Relaxed structures from a DFT study of interstitial Ni in MoSi2 (P6222)

They can include metastable forms and reference structures, such as a clean host or a free molecule. Learned potentials proposed many of the starting structures, and made any amorphous part.

A periodic cell (Mo24NiSi48, charge -2), relaxed in HSE06:
73
Lattice="0 -7.9397 -6.5772 0 -7.9397 6.5772 -9.1679 0 -6.5772" pbc="T T T"
Si -7.791 -8.604 -10.749
Si -5.699 -8.595 -8.752
Mo -8.003 -9.96 -8.719
Si -8.043 -7.274 -8.716
Mo -5.711 -5.941 -8.749
Si -7.968 -4.616 -8.748
Si -9.057 -14.346 -6.8
Mo -2.357 -8.014 -6.666
Si -6.836 -13.211 -6.582
Mo -4.579 -11.915 -6.565
Si -6.857 -10.628 -6.57
Si -4.591 -9.265 -6.594
Mo -6.878 -7.962 -6.574
Si -4.608 -6.678 -6.626
Si -6.868 -5.242 -6.574
Mo -9.156 -3.931 -6.55
Si -6.873 -2.626 -6.576
Si -9.124 -6.663 -6.53
Ni -0.06 -7.893 -5.428
Mo -3.56 -5.997 -4.571
Si -5.687 -15.189 -4.388
Si -5.741 -12.556 -4.367
Si -8.003 -11.284 -4.375
Si -3.429 -11.244 -4.372
Mo -5.735 -9.933 -4.407
Si -8.028 -8.608 -4.397
Si -3.494 -8.585 -4.395
Si -5.725 -7.299 -4.413
Mo -8.018 -5.947 -4.388
Si -1.163 -4.684 -4.373
Si -5.769 -4.602 -4.412
Si -3.4 -3.377 -4.405
Si -8.033 -3.274 -4.386
Mo -5.735 -1.974 -4.384
Mo -7.965 -13.863 -4.322
Mo -1.225 -9.934 -4.314
Si -1.478 -7.187 -4.098
Mo -1.17 -13.882 -2.251
Si -3.481 -15.245 -2.21
Si -3.437 -12.548 -2.183
Si -1.207 -11.254 -2.191
Si -5.746 -11.231 -2.189
Mo -8.001 -9.927 -2.228
Mo -3.463 -9.924 -2.189
Si -5.677 -8.569 -2.205
Si -8.025 -7.311 -2.236
Si -3.392 -7.242 -2.225
Mo -5.687 -5.936 -2.22
Si -3.411 -4.674 -2.219
Si -7.971 -4.605 -2.219
Si -1.188 -3.367 -2.201
Si -5.723 -3.333 -2.199
Mo -3.472 -2.03 -2.247
Si -1.102 -8.588 -2.143
Mo -1.066 -5.991 -1.993
Si -0.113 -1.505 -0.185
Si -2.306 -13.229 -0.031
Mo -0.002 -11.908 -0.015
Mo -4.597 -11.848 -0.007
Si -2.297 -10.602 0.004
Si -4.587 -9.229 -0.019
Si -0.004 -9.25 0.017
Mo -2.282 -7.966 0.042
Mo -6.833 -7.884 -0.043
Si -4.558 -6.65 -0.023
Si -2.298 -5.256 0.033
Si -2.325 -2.667 -0.019
Mo -1.132 -9.954 2.194
Si -3.463 -8.609 2.183
Si -1.128 -7.295 2.182
Mo -3.448 -5.954 2.185
Si -1.181 -4.581 2.199
Si -1.145 -8.591 4.349

A periodic cell (Mo24NiSi48, charge -4), relaxed in HSE06:
73
Lattice="0 -7.9397 -6.5772 0 -7.9397 6.5772 -9.1679 0 -6.5772" pbc="T T T"
Si -7.81 -8.608 -10.746
Si -5.696 -8.6 -8.752
Mo -8.004 -9.959 -8.708
Si -8.04 -7.255 -8.712
Mo -5.724 -5.935 -8.738
Si -7.991 -4.579 -8.718
Si -9.055 -14.356 -6.802
Mo -2.354 -8.03 -6.688
Si -6.833 -13.212 -6.583
Si -6.852 -10.633 -6.575
Si -4.57 -9.275 -6.602
Mo -6.877 -7.96 -6.585
Si -4.603 -6.685 -6.628
Si -6.888 -5.23 -6.561
Si -6.918 -2.629 -6.598
Si -9.13 -6.651 -6.517
Ni -0.058 -7.952 -5.478
Mo -3.546 -6.002 -4.58
Si -5.703 -15.194 -4.392
Si -5.745 -12.563 -4.355
Si -7.989 -11.279 -4.396
Si -3.449 -11.236 -4.369
Mo -5.686 -9.949 -4.439
Si -8.006 -8.573 -4.424
Si -3.473 -8.586 -4.4
Si -5.716 -7.302 -4.416
Mo -7.978 -5.971 -4.366
Si -1.166 -4.665 -4.355
Si -5.762 -4.603 -4.413
Si -3.39 -3.378 -4.401
Si -8.028 -3.28 -4.355
Mo -5.746 -1.967 -4.385
Mo -7.975 -13.872 -4.329
Mo -1.25 -9.92 -4.278
Si -1.447 -7.189 -4.116
Mo -7.995 -9.835 -2.366
Mo -3.472 -2.035 -2.252
Si -3.478 -15.252 -2.209
Mo -1.183 -13.867 -2.249
Si -3.451 -12.546 -2.177
Si -1.214 -11.256 -2.181
Si -5.767 -11.216 -2.201
Mo -3.47 -9.921 -2.17
Si -5.672 -8.561 -2.227
Si -8.032 -7.303 -2.249
Si -3.391 -7.232 -2.234
Mo -5.661 -5.928 -2.221
Si -3.391 -4.666 -2.208
Si -7.968 -4.611 -2.215
Si -5.713 -3.337 -2.201
Si -1.103 -8.573 -2.139
Si -1.101 -3.326 -2.144
Mo -1.056 -5.965 -2.005
Si -0.092 -1.603 -0.254
Mo -6.835 -7.885 -0.056
Si -2.306 -13.235 -0.033
Mo 0 -11.914 -0.014
Mo -4.612 -11.846 -0.002
Si -2.305 -10.604 0.006
Si -4.603 -9.227 -0.022
Si -0.006 -9.237 0.02
Mo -2.282 -7.953 0.037
Si -4.559 -6.647 -0.025
Mo -4.589 -3.993 0.011
Si -2.298 -2.693 -0.007
Si -2.314 -5.257 0.053
Mo -0.091 -3.999 0.206
Mo -1.147 -9.943 2.166
Si -3.464 -8.613 2.182
Si -1.129 -7.287 2.182
Mo -3.473 -5.966 2.201
Si -1.218 -4.592 2.235
Si -1.093 -8.595 4.335

A periodic cell (Mo24NiSi48, charge -3, net moment 1 μB), relaxed in HSE06:
73
Lattice="0 -7.9397 -6.5772 0 -7.9397 6.5772 -9.1679 0 -6.5772" pbc="T T T"
Si -7.802 -8.617 -10.75
Si -5.702 -8.596 -8.755
Mo -7.988 -9.961 -8.71
Si -8.044 -7.274 -8.713
Mo -5.72 -5.941 -8.743
Si -7.975 -4.611 -8.739
Si -9.063 -14.339 -6.8
Mo -2.374 -7.998 -6.697
Si -6.83 -13.228 -6.576
Mo -4.577 -11.912 -6.563
Si -6.853 -10.63 -6.563
Si -4.588 -9.265 -6.595
Mo -6.885 -7.971 -6.57
Si -4.61 -6.693 -6.634
Si -6.868 -5.237 -6.572
Mo -9.154 -3.933 -6.552
Si -6.875 -2.625 -6.582
Si -9.126 -6.683 -6.522
Ni -0.065 -7.89 -5.432
Mo -3.56 -5.996 -4.583
Si -5.711 -15.182 -4.4
Si -5.748 -12.557 -4.364
Si -8.004 -11.288 -4.373
Si -3.424 -11.24 -4.37
Mo -5.722 -9.937 -4.397
Si -8.026 -8.613 -4.392
Si -3.472 -8.587 -4.409
Si -5.719 -7.304 -4.416
Mo -8.009 -5.95 -4.391
Si -1.168 -4.68 -4.372
Si -5.765 -4.603 -4.415
Si -3.398 -3.378 -4.407
Si -8.029 -3.275 -4.382
Mo -5.739 -1.973 -4.39
Mo -7.987 -13.843 -4.286
Mo -1.206 -9.956 -4.29
Si -1.465 -7.157 -4.091
Mo -1.158 -13.872 -2.265
Mo -3.477 -2.032 -2.253
Si -3.487 -15.239 -2.217
Si -3.434 -12.544 -2.186
Si -1.198 -11.258 -2.186
Si -5.753 -11.231 -2.191
Mo -8.01 -9.936 -2.237
Mo -3.455 -9.92 -2.188
Si -5.668 -8.573 -2.21
Si -8.033 -7.313 -2.238
Si -3.383 -7.234 -2.232
Mo -5.679 -5.933 -2.224
Si -3.413 -4.677 -2.214
Si -7.966 -4.606 -2.218
Si -1.194 -3.368 -2.198
Si -5.72 -3.333 -2.198
Si -1.106 -8.591 -2.143
Mo -1.08 -5.992 -1.972
Si -0.106 -1.511 -0.18
Mo -6.815 -7.897 -0.077
Si -2.304 -13.23 -0.043
Mo -0.004 -11.907 -0.021
Mo -4.597 -11.844 -0.012
Si -2.296 -10.6 0.004
Si -4.583 -9.227 -0.025
Si -0.002 -9.25 0.02
Si -4.561 -6.66 -0.024
Si -2.304 -5.248 0.045
Si -2.328 -2.649 -0.014
Mo -2.276 -7.969 0.052
Mo -1.135 -9.955 2.196
Si -3.477 -8.603 2.181
Si -1.129 -7.295 2.187
Mo -3.464 -5.951 2.192
Si -1.182 -4.574 2.199
Si -1.135 -8.593 4.347

A periodic cell (Mo24NiSi48, charge -1, net moment 1 μB), relaxed in HSE06:
73
Lattice="0 -7.9397 -6.5772 0 -7.9397 6.5772 -9.1679 0 -6.5772" pbc="T T T"
Ni -9.149 -7.91 -12.081
Si -7.766 -8.598 -10.757
Si -5.685 -8.575 -8.751
Si -7.951 -4.603 -8.77
Mo -7.992 -9.938 -8.724
Si -8.033 -7.25 -8.735
Mo -5.691 -5.932 -8.746
Si -9.033 -14.287 -6.813
Si -6.82 -13.18 -6.591
Mo -4.563 -11.889 -6.564
Si -6.833 -10.6 -6.562
Si -9.152 -9.218 -6.556
Si -4.573 -9.233 -6.586
Mo -2.328 -7.981 -6.634
Mo -6.859 -7.925 -6.57
Si -9.147 -6.644 -6.561
Si -4.549 -6.643 -6.589
Si -6.853 -5.253 -6.574
Mo -9.154 -3.976 -6.584
Si -6.849 -2.626 -6.578
Mo -9.108 -11.855 -6.527
Mo -4.559 -3.963 -6.542
Si -5.677 -15.177 -4.39
Si -5.721 -12.55 -4.367
Si -7.965 -11.258 -4.379
Si -3.414 -11.249 -4.366
Mo -5.701 -9.905 -4.389
Si -8.014 -8.585 -4.398
Si -3.461 -8.617 -4.386
Si -5.695 -7.27 -4.395
Mo -8.003 -5.937 -4.399
Mo -3.423 -5.949 -4.384
Si -5.756 -4.59 -4.387
Si -1.119 -4.638 -4.39
Si -8.014 -3.284 -4.394
Si -3.38 -3.327 -4.388
Mo -5.713 -1.97 -4.393
Mo -7.941 -13.858 -4.325
Mo -1.187 -9.938 -4.339
Si -1.368 -7.257 -4.174
Mo -1.147 -13.919 -2.288
Si -3.461 -15.232 -2.207
Si -3.408 -12.565 -2.185
Si -1.181 -11.268 -2.182
Si -5.716 -11.242 -2.18
Mo -7.983 -9.937 -2.241
Mo -3.441 -9.934 -2.171
Si -5.676 -8.573 -2.199
Si -1.107 -8.621 -2.153
Si -8.032 -7.297 -2.237
Si -3.454 -7.288 -2.171
Mo -5.683 -5.921 -2.228
Si -7.982 -4.603 -2.206
Si -3.423 -4.61 -2.188
Si -5.721 -3.309 -2.19
Si -1.178 -3.327 -2.221
Mo -3.462 -2.004 -2.225
Mo -1.146 -5.93 -2.139
Si -0.101 -1.534 -0.219
Mo -6.803 -7.874 -0.066
Si -2.271 -13.237 -0.007
Si -2.266 -10.61 0.01
Si -4.575 -9.215 -0.01
Mo -2.27 -7.936 0.004
Si -4.567 -6.624 -0.013
Si -2.295 -5.253 0.011
Si -2.316 -2.672 -0.013
Mo -1.143 -9.914 2.197
Si -3.445 -8.583 2.185
Si -1.134 -7.282 2.171
Mo -3.456 -5.943 2.165
Si -1.167 -4.596 2.192
Si -1.12 -8.568 4.34

A periodic cell (Mo24NiSi48), relaxed in DD-RSH-CAM:
73
Lattice="0 -7.9397 -6.5772 0 -7.9397 6.5772 -9.1679 0 -6.5772" pbc="T T T"
Si -7.77 -8.603 -10.751
Mo -5.708 -5.941 -8.75
Si -7.977 -4.616 -8.771
Mo -8.008 -9.942 -8.726
Si -5.699 -8.581 -8.749
Si -8.052 -7.254 -8.734
Si -9.043 -14.339 -6.796
Si -6.836 -13.2 -6.582
Mo -4.585 -11.909 -6.564
Si -6.857 -10.611 -6.568
Si -4.592 -9.242 -6.586
Mo -2.349 -7.982 -6.629
Mo -6.877 -7.932 -6.571
Si -4.575 -6.651 -6.583
Si -9.163 -6.646 -6.564
Si -6.874 -5.263 -6.575
Mo -4.583 -3.97 -6.55
Si -6.872 -2.637 -6.575
Ni 0 -7.939 -5.482
Si -5.684 -15.188 -4.389
Si -5.742 -12.556 -4.364
Si -7.993 -11.274 -4.386
Si -3.429 -11.263 -4.366
Mo -5.726 -9.92 -4.396
Si -8.033 -8.596 -4.401
Si -3.486 -8.63 -4.386
Si -5.716 -7.28 -4.393
Mo -3.446 -5.956 -4.381
Mo -8.025 -5.947 -4.393
Si -1.136 -4.653 -4.395
Si -5.77 -4.601 -4.386
Si -8.034 -3.286 -4.397
Si -3.401 -3.338 -4.386
Mo -5.724 -1.983 -4.383
Mo -7.966 -13.86 -4.335
Mo -1.207 -9.957 -4.336
Si -1.399 -7.274 -4.177
Si -3.478 -15.235 -2.199
Mo -1.164 -13.881 -2.239
Si -3.432 -12.57 -2.177
Si -1.198 -11.265 -2.194
Si -5.742 -11.25 -2.178
Mo -8.009 -9.94 -2.237
Mo -3.465 -9.941 -2.174
Si -5.697 -8.586 -2.197
Si -1.122 -8.625 -2.157
Si -8.022 -7.308 -2.235
Si -3.475 -7.3 -2.173
Mo -5.706 -5.934 -2.221
Si -7.981 -4.604 -2.219
Si -3.437 -4.621 -2.189
Si -5.737 -3.321 -2.19
Si -1.194 -3.336 -2.22
Mo -3.468 -2.006 -2.222
Mo -1.166 -5.939 -2.148
Si -0.127 -1.54 -0.218
Mo -6.819 -7.897 -0.053
Si -2.297 -13.242 0.002
Mo -0.002 -11.899 -0.006
Si -2.294 -10.617 0.003
Si -4.593 -9.229 -0.007
Si -0.006 -9.232 0.012
Mo -2.291 -7.946 0.007
Si -4.577 -6.637 -0.009
Si -2.312 -5.268 0.01
Mo 0 -3.981 -0.008
Si -2.333 -2.681 -0.005
Mo -1.146 -9.93 2.184
Si -3.454 -8.598 2.185
Si -1.137 -7.284 2.175
Mo -3.446 -5.959 2.182
Si -1.177 -4.605 2.193
Si -1.153 -8.573 4.342

A periodic cell (Mo24NiSi48, charge -2), relaxed in DD-RSH-CAM:
73
Lattice="0 -7.9397 -6.5772 0 -7.9397 6.5772 -9.1679 0 -6.5772" pbc="T T T"
Si -7.787 -8.602 -10.753
Si -5.697 -8.592 -8.753
Mo -5.709 -5.941 -8.752
Mo -7.997 -9.957 -8.722
Si -8.042 -7.27 -8.719
Si -7.97 -4.616 -8.749
Si -9.055 -14.347 -6.796
Mo -2.36 -8.004 -6.66
Si -6.837 -13.212 -6.578
Mo -4.578 -11.916 -6.567
Si -6.857 -10.627 -6.571
Si -4.592 -9.263 -6.593
Mo -6.88 -7.957 -6.575
Si -4.608 -6.671 -6.622
Si -6.87 -5.245 -6.575
Si -6.871 -2.627 -6.576
Si -9.126 -6.656 -6.533
Mo -9.154 -3.933 -6.549
Ni -0.058 -7.896 -5.429
Mo -3.562 -5.998 -4.557
Si -5.686 -15.188 -4.393
Si -5.741 -12.555 -4.367
Si -8.007 -11.281 -4.377
Si -3.429 -11.246 -4.372
Mo -5.737 -9.934 -4.41
Si -8.03 -8.606 -4.398
Si -3.497 -8.59 -4.396
Si -5.728 -7.299 -4.411
Mo -8.017 -5.947 -4.387
Si -1.162 -4.682 -4.371
Si -5.769 -4.601 -4.41
Si -3.403 -3.375 -4.404
Si -8.034 -3.273 -4.386
Mo -5.734 -1.975 -4.384
Mo -7.967 -13.856 -4.325
Mo -1.221 -9.943 -4.317
Si -1.478 -7.198 -4.106
Si -3.477 -15.241 -2.209
Mo -1.167 -13.879 -2.247
Si -3.435 -12.55 -2.183
Si -1.202 -11.255 -2.19
Si -5.746 -11.232 -2.19
Mo -8.002 -9.929 -2.225
Mo -3.461 -9.928 -2.186
Si -5.68 -8.573 -2.204
Si -8.025 -7.312 -2.235
Si -3.397 -7.249 -2.223
Mo -5.693 -5.938 -2.22
Si -3.411 -4.672 -2.218
Si -7.971 -4.606 -2.217
Si -1.187 -3.362 -2.201
Si -5.721 -3.332 -2.198
Mo -3.469 -2.024 -2.239
Si -1.1 -8.594 -2.145
Mo -1.066 -5.99 -2.006
Si -0.113 -1.507 -0.183
Si -2.307 -13.232 -0.025
Mo -4.597 -11.853 -0.01
Mo -0.005 -11.912 -0.013
Si -2.295 -10.603 0.004
Si -0.004 -9.251 0.016
Si -4.588 -9.232 -0.017
Mo -2.283 -7.962 0.037
Mo -6.831 -7.893 -0.042
Si -4.558 -6.648 -0.025
Si -2.299 -5.259 0.028
Si -2.325 -2.667 -0.014
Mo -1.136 -9.946 2.19
Si -3.459 -8.608 2.183
Si -1.129 -7.293 2.182
Mo -3.447 -5.955 2.183
Si -1.178 -4.585 2.198
Si -1.146 -8.589 4.35

A periodic cell (Mo24NiSi48, charge -4), relaxed in DD-RSH-CAM:
73
Lattice="0 -7.9397 -6.5772 0 -7.9397 6.5772 -9.1679 0 -6.5772" pbc="T T T"
Si -7.807 -8.607 -10.752
Si -5.697 -8.596 -8.753
Mo -8 -9.956 -8.713
Si -8.04 -7.254 -8.714
Mo -5.722 -5.935 -8.746
Si -7.991 -4.581 -8.717
Si -9.052 -14.353 -6.799
Mo -2.363 -8.017 -6.676
Si -6.835 -13.21 -6.577
Si -6.852 -10.631 -6.574
Si -4.573 -9.272 -6.602
Mo -6.877 -7.958 -6.581
Si -4.605 -6.677 -6.626
Si -6.889 -5.233 -6.563
Si -6.913 -2.627 -6.601
Si -9.13 -6.65 -6.52
Ni -0.059 -7.948 -5.477
Mo -3.55 -6.006 -4.569
Si -5.701 -15.194 -4.396
Si -5.744 -12.562 -4.355
Si -7.993 -11.277 -4.391
Si -3.443 -11.241 -4.369
Mo -5.686 -9.952 -4.439
Si -8.005 -8.578 -4.42
Si -3.474 -8.593 -4.402
Si -5.717 -7.304 -4.413
Mo -7.977 -5.973 -4.369
Si -1.166 -4.665 -4.354
Si -5.76 -4.602 -4.413
Si -3.394 -3.379 -4.401
Si -8.027 -3.282 -4.363
Mo -5.744 -1.97 -4.385
Mo -7.977 -13.865 -4.327
Mo -1.236 -9.933 -4.286
Si -1.447 -7.198 -4.12
Mo -8 -9.833 -2.353
Si -3.475 -15.246 -2.207
Mo -1.18 -13.861 -2.247
Si -3.446 -12.547 -2.179
Si -1.209 -11.258 -2.18
Si -5.768 -11.218 -2.201
Mo -3.465 -9.925 -2.171
Si -5.674 -8.567 -2.224
Si -8.031 -7.303 -2.246
Si -3.397 -7.241 -2.231
Mo -5.671 -5.928 -2.22
Si -3.394 -4.666 -2.21
Si -7.97 -4.612 -2.214
Si -5.713 -3.336 -2.2
Si -1.115 -3.325 -2.151
Mo -3.475 -2.027 -2.249
Si -1.102 -8.582 -2.141
Mo -1.06 -5.972 -2.014
Si -0.099 -1.593 -0.246
Mo -6.83 -7.889 -0.053
Si -2.308 -13.238 -0.028
Mo -4.608 -11.85 -0.006
Mo -0.002 -11.912 -0.01
Si -2.301 -10.605 0.007
Si -4.602 -9.231 -0.02
Si -0.005 -9.238 0.02
Mo -2.283 -7.952 0.036
Si -4.559 -6.646 -0.026
Si -2.314 -5.258 0.046
Mo -4.591 -3.993 0.013
Si -2.306 -2.689 -0.006
Mo -0.089 -3.993 0.19
Mo -1.147 -9.94 2.168
Si -3.46 -8.612 2.184
Si -1.127 -7.288 2.184
Mo -3.466 -5.966 2.196
Si -1.207 -4.598 2.229
Si -1.101 -8.588 4.34

A periodic cell (Mo24NiSi48, charge -3, net moment 1 μB), relaxed in DD-RSH-CAM:
73
Lattice="0 -7.9397 -6.5772 0 -7.9397 6.5772 -9.1679 0 -6.5772" pbc="T T T"
Si -7.792 -8.601 -10.756
Si -5.696 -8.593 -8.755
Mo -5.713 -5.94 -8.752
Mo -7.992 -9.956 -8.72
Si -8.041 -7.27 -8.717
Si -7.972 -4.613 -8.741
Si -9.057 -14.335 -6.8
Mo -2.377 -8.002 -6.664
Si -6.835 -13.217 -6.575
Mo -9.166 -11.901 -6.578
Mo -4.578 -11.914 -6.564
Si -6.856 -10.628 -6.567
Si -4.591 -9.263 -6.596
Mo -6.882 -7.966 -6.571
Si -4.607 -6.676 -6.627
Si -6.871 -5.245 -6.573
Si -6.873 -2.619 -6.584
Si -9.126 -6.664 -6.527
Mo -9.166 -3.936 -6.532
Ni -0.06 -7.894 -5.44
Mo -3.561 -6.001 -4.565
Si -5.694 -15.184 -4.398
Si -5.743 -12.557 -4.363
Si -8.007 -11.282 -4.377
Si -3.427 -11.244 -4.368
Mo -5.722 -9.939 -4.408
Si -8.026 -8.608 -4.394
Si -3.488 -8.596 -4.402
Si -5.725 -7.302 -4.411
Mo -8.004 -5.952 -4.396
Si -1.167 -4.68 -4.367
Si -5.766 -4.6 -4.412
Si -3.403 -3.377 -4.407
Si -8.028 -3.276 -4.384
Mo -5.735 -1.973 -4.388
Mo -7.977 -13.849 -4.311
Mo -1.211 -9.948 -4.305
Si -1.473 -7.195 -4.104
Mo -1.166 -13.869 -2.268
Si -3.475 -15.235 -2.21
Si -3.43 -12.549 -2.185
Si -1.203 -11.261 -2.184
Si -5.753 -11.233 -2.191
Mo -8.003 -9.936 -2.246
Mo -3.46 -9.93 -2.185
Si -5.682 -8.58 -2.205
Si -8.035 -7.312 -2.236
Si -3.398 -7.248 -2.225
Mo -5.692 -5.935 -2.219
Si -3.41 -4.674 -2.217
Si -7.974 -4.611 -2.215
Si -1.184 -3.358 -2.197
Si -5.721 -3.332 -2.197
Mo -3.473 -2.024 -2.244
Si -1.101 -8.596 -2.141
Mo -1.068 -5.995 -1.998
Si -0.112 -1.516 -0.187
Si -2.306 -13.24 -0.032
Mo -4.597 -11.852 -0.011
Si -2.293 -10.602 0.004
Si -4.587 -9.228 -0.021
Si -0.004 -9.245 0.022
Mo -2.278 -7.956 0.041
Mo -6.815 -7.891 -0.048
Si -4.559 -6.649 -0.027
Si -2.301 -5.254 0.032
Si -2.327 -2.661 -0.011
Mo -1.147 -9.949 2.185
Si -3.463 -8.606 2.183
Si -1.13 -7.292 2.186
Mo -3.46 -5.952 2.183
Si -1.177 -4.584 2.196
Si -1.135 -8.589 4.352

A periodic cell (Mo24NiSi48, charge -1, net moment 1 μB), relaxed in DD-RSH-CAM:
73
Lattice="0 -7.9397 -6.5772 0 -7.9397 6.5772 -9.1679 0 -6.5772" pbc="T T T"
Ni -9.147 -7.926 -12.072
Si -7.757 -8.595 -10.754
Si -5.679 -8.568 -8.751
Mo -5.694 -5.929 -8.753
Si -7.958 -4.601 -8.767
Mo -7.986 -9.932 -8.725
Si -8.034 -7.242 -8.733
Si -9.033 -14.31 -6.799
Si -6.816 -13.193 -6.581
Mo -9.136 -11.874 -6.561
Mo -4.566 -11.895 -6.563
Si -6.836 -10.601 -6.565
Si -9.155 -9.216 -6.561
Si -4.574 -9.229 -6.589
Mo -2.342 -7.967 -6.631
Mo -6.862 -7.926 -6.567
Si -9.146 -6.641 -6.561
Si -4.555 -6.641 -6.587
Si -6.858 -5.255 -6.576
Mo -9.156 -3.979 -6.574
Mo -4.564 -3.961 -6.55
Si -6.851 -2.622 -6.582
Si -5.675 -15.173 -4.397
Si -5.726 -12.548 -4.363
Si -7.974 -11.263 -4.387
Si -3.41 -11.252 -4.364
Mo -5.697 -9.91 -4.397
Si -8.013 -8.587 -4.397
Si -3.461 -8.623 -4.393
Si -5.695 -7.272 -4.393
Mo -7.997 -5.941 -4.396
Mo -3.424 -5.947 -4.383
Si -5.75 -4.591 -4.388
Si -1.121 -4.639 -4.392
Si -8.013 -3.28 -4.395
Si -3.383 -3.327 -4.389
Mo -5.71 -1.972 -4.386
Mo -7.957 -13.843 -4.325
Mo -1.179 -9.953 -4.333
Si -1.374 -7.261 -4.179
Mo -1.142 -13.88 -2.267
Mo -7.992 -9.937 -2.257
Si -3.458 -15.22 -2.202
Si -3.408 -12.561 -2.182
Si -1.177 -11.262 -2.187
Si -5.726 -11.241 -2.18
Mo -3.443 -9.934 -2.177
Si -5.679 -8.582 -2.199
Si -1.106 -8.62 -2.155
Si -8.019 -7.299 -2.233
Si -3.457 -7.292 -2.174
Mo -5.686 -5.924 -2.225
Si -7.967 -4.601 -2.213
Si -3.418 -4.61 -2.188
Si -5.72 -3.311 -2.189
Si -1.174 -3.323 -2.217
Mo -3.452 -1.998 -2.225
Mo -1.152 -5.931 -2.145
Si -0.103 -1.54 -0.221
Mo -6.786 -7.892 -0.059
Si -2.277 -13.238 -0.006
Si -2.27 -10.605 0.003
Si -4.574 -9.218 -0.011
Mo -2.269 -7.932 0.01
Si -4.56 -6.63 -0.014
Si -2.297 -5.256 0.012
Si -2.317 -2.666 -0.003
Mo -1.141 -9.914 2.185
Si -3.441 -8.584 2.185
Si -1.125 -7.273 2.177
Mo -3.448 -5.946 2.176
Si -1.16 -4.595 2.19
Si -1.123 -8.563 4.343
